Relaxed structures: Ta2VN3

In Ta2VN3, every N atom was replaced by C or P. Each began in the structure of Ta2VN3, and the atoms and the lattice relaxed within its symmetry.

Ta2VN3 (P-6), relaxed in PBEsol (GPAW):
{"group": "P-6", "cell": {"a": 5.087, "c": 2.824}, "sites": [["N", "3j", 0.0592, 0.7337, 0], ["Ta", "1d", "1/3", "2/3", 0.5], ["Ta", "1e", "2/3", "1/3", 0], ["V", "1b", 0, 0, 0.5]]}

Ta2VC3 (P-6), held on the lattice of Ta2VN3, relaxed in PBEsol (GPAW):
{"group": "P-6", "cell": {"a": 5.087, "c": 2.824}, "sites": [["C", "3j", 0.0772, 0.7596, 0], ["Ta", "1d", "1/3", "2/3", 0.5], ["Ta", "1e", "2/3", "1/3", 0], ["V", "1b", 0, 0, 0.5]]}
